Relaxed structures: Fe2PBr

In Fe2PBr, the spins of the Fe atoms were started parallel, alternating in sign from one plane of Fe to the next, or absent. The atoms, the lattice and the sizes of the moments relaxed in each state.

Fe2PBr (P4mm), spins ferromagnetic, relaxed in PBE+D3(BJ) (VASP):
{"group": "P4mm", "cell": {"a": 3.484, "c": 5.715}, "sites": [["Br", "1a", 0, 0, 0.6968], ["Fe", "2c", 0, 0.5, 0.0161], ["P", "1b", 0.5, 0.5, 0.2711]]}

Fe2PBr (P4mm), spins alternating (001) planes, relaxed in PBE+D3(BJ) (VASP):
{"group": "P4mm", "cell": {"a": 3.48, "c": 5.815}, "sites": [["Br", "1a", 0, 0, 0.6995], ["Fe", "2c", 0, 0.5, 0.0165], ["P", "1b", 0.5, 0.5, 0.2676]]}

Fe2PBr (started in P4mm), spins alternating (100) planes, relaxed in PBE+D3(BJ) (VASP):
{"group": "Pmm2", "cell": {"a": 3.486, "b": 3.773, "c": 5.322}, "sites": [["Br", "1a", 0, 0, 0.2814], ["Fe", "1b", 0, 0.5, 0.0071], ["Fe", "1c", 0.5, 0, 0.9616], ["P", "1d", 0.5, 0.5, 0.7499]]}

Fe2PBr (started in P4mm), spins alternating (110) planes, relaxed in PBE+D3(BJ) (VASP):
{"group": "Cmm2", "cell": {"a": 5.086, "b": 5.184, "c": 5.322}, "sites": [["Br", "2a", 0, 0, 0.2836], ["Fe", "4c", 0.25, 0.25, 0.9848], ["P", "2b", 0, 0.5, 0.7468]]}

Fe2PBr (P4mm), no spin, relaxed in PBE+D3(BJ) (VASP):
{"group": "P4mm", "cell": {"a": 3.662, "c": 5.044}, "sites": [["Br", "1a", 0, 0, 0.7318], ["Fe", "2c", 0, 0.5, 0.0121], ["P", "1b", 0.5, 0.5, 0.2441]]}
